Relaxed structures: K3Cd2Cl7

Biaxial strain was applied to K3Cd2Cl7 in the (100) plane. Positive strain is tensile. Indices refer to the conventional cell of the ordered crystal (I4/mmm). The atoms and the rest of the lattice relaxed, so that the only stress is the imposed one.

K3Cd2Cl7 (I4/mmm), -0.75% biaxial strain in the (100) plane, relaxed in PBE (VASP):
{"group": "Immm", "cell": {"a": 5.241, "b": 5.306, "c": 25.769}, "sites": [["Cd", "4j", 0, 0.5, 0.1028], ["Cl", "2d", 0, 0.5, 0], ["Cl", "4i", 0, 0, 0.0974], ["Cl", "4i", 0, 0, 0.4027], ["Cl", "4j", 0, 0.5, 0.2019], ["K", "2b", 0, 0.5, 0.5], ["K", "4j", 0, 0.5, 0.321]]}

K3Cd2Cl7 (I4/mmm), -1.5% biaxial strain in the (100) plane, relaxed in PBE (VASP):
{"group": "Immm", "cell": {"a": 5.201, "b": 5.332, "c": 25.574}, "sites": [["Cd", "4j", 0, 0.5, 0.1031], ["Cl", "2d", 0, 0.5, 0], ["Cl", "4i", 0, 0, 0.0972], ["Cl", "4i", 0, 0, 0.4029], ["Cl", "4j", 0, 0.5, 0.2026], ["K", "2b", 0, 0.5, 0.5], ["K", "4j", 0, 0.5, 0.3215]]}

K3Cd2Cl7 (I4/mmm), -2.25% biaxial strain in the (100) plane, relaxed in PBE (VASP):
{"group": "Immm", "cell": {"a": 5.162, "b": 5.36, "c": 25.38}, "sites": [["Cd", "4i", 0, 0, 0.3965], ["Cl", "2c", 0, 0, 0.5], ["Cl", "4i", 0, 0, 0.2967], ["Cl", "4j", 0, 0.5, 0.0969], ["Cl", "4j", 0, 0.5, 0.4029], ["K", "2a", 0, 0, 0], ["K", "4i", 0, 0, 0.1779]]}

K3Cd2Cl7 (I4/mmm), -2.25% biaxial strain in the (100) plane, other dimensions held, relaxed in PBE (VASP):
{"group": "Immm", "cell": {"a": 5.162, "b": 5.281, "c": 25.38}, "sites": [["Cd", "4i", 0, 0, 0.3963], ["Cl", "2c", 0, 0, 0.5], ["Cl", "4i", 0, 0, 0.2965], ["Cl", "4j", 0, 0.5, 0.0968], ["Cl", "4j", 0, 0.5, 0.403], ["K", "2a", 0, 0, 0], ["K", "4i", 0, 0, 0.1782]]}
